Relaxed structures: GeSi5N8

In GeSi5N8, one Si atom in 20 (site 2 of 2) was replaced by B, Al or Bi. All runs used one cell of 56 atoms, in which the atoms and the lattice relaxed.

B substituting for Si (site 2 of 2) in GeSi5N8 (I-4), 1 in 20, spin-polarized, relaxed in PBE:
{"group": "I-4", "cell": {"a": 9.215, "c": 13.11}, "sites": [["B", "2d", 0, 0.5, 0.75], ["Ge", "8g", 0.2482, 0.2505, 0.3759], ["N", "8g", 0.0861, 0.6175, 0.8225], ["N", "8g", 0.0927, 0.1285, 0.5774], ["N", "8g", 0.0932, 0.6267, 0.3268], ["N", "8g", 0.0961, 0.1248, 0.0784], ["N", "8g", 0.1174, 0.6526, 0.0423], ["N", "8g", 0.1194, 0.152, 0.2939], ["N", "8g", 0.1207, 0.1542, 0.7938], ["N", "8g", 0.1208, 0.6536, 0.5431], ["Si", "2a", 0, 0, 0], ["Si", "2b", 0, 0, 0.5], ["Si", "2c", 0, 0.5, 0.25], ["Si", "8g", 0.0622, 0.8074, 0.8119], ["Si", "8g", 0.0627, 0.3194, 0.567], ["Si", "8g", 0.0643, 0.8152, 0.3134], ["Si", "8g", 0.0654, 0.3132, 0.0641]]}

Al substituting for Si (site 2 of 2) in GeSi5N8 (I-4), 1 in 20, spin-polarized, relaxed in PBE:
{"group": "I-4", "cell": {"a": 9.261, "c": 13.232}, "sites": [["Al", "2d", 0, 0.5, 0.75], ["Ge", "8g", 0.2482, 0.7487, 0.6261], ["N", "8g", 0.0889, 0.1277, 0.0769], ["N", "8g", 0.0935, 0.626, 0.3274], ["N", "8g", 0.0941, 0.1249, 0.5762], ["N", "8g", 0.1007, 0.6344, 0.8308], ["N", "8g", 0.1169, 0.6519, 0.5441], ["N", "8g", 0.1175, 0.1536, 0.7933], ["N", "8g", 0.1176, 0.1532, 0.2937], ["N", "8g", 0.1209, 0.6541, 0.0453], ["Si", "2a", 0, 0, 0], ["Si", "2b", 0, 0, 0.5], ["Si", "2c", 0, 0.5, 0.25], ["Si", "8g", 0.0629, 0.3156, 0.063], ["Si", "8g", 0.0654, 0.8148, 0.314], ["Si", "8g", 0.0674, 0.8166, 0.8147], ["Si", "8g", 0.0678, 0.3134, 0.5628]]}

Bi substituting for Si (site 2 of 2) in GeSi5N8 (I-4), 1 in 20, spin-polarized, relaxed in PBE:
{"group": "I-4", "cell": {"a": 9.315, "c": 13.38}, "sites": [["Bi", "2d", 0, 0.5, 0.75], ["Ge", "8g", 0.2463, 0.7468, 0.6283], ["N", "8g", 0.0808, 0.1304, 0.0757], ["N", "8g", 0.094, 0.6252, 0.3281], ["N", "8g", 0.0951, 0.1217, 0.5748], ["N", "8g", 0.1133, 0.6497, 0.5455], ["N", "8g", 0.1146, 0.1555, 0.7919], ["N", "8g", 0.1149, 0.1538, 0.2936], ["N", "8g", 0.1166, 0.6547, 0.8422], ["N", "8g", 0.1242, 0.6544, 0.049], ["Si", "2a", 0, 0, 0], ["Si", "2b", 0, 0, 0.5], ["Si", "2c", 0, 0.5, 0.25], ["Si", "8g", 0.0603, 0.3178, 0.0624], ["Si", "8g", 0.0678, 0.8143, 0.3149], ["Si", "8g", 0.0706, 0.8287, 0.8167], ["Si", "8g", 0.0709, 0.3068, 0.5564]]}
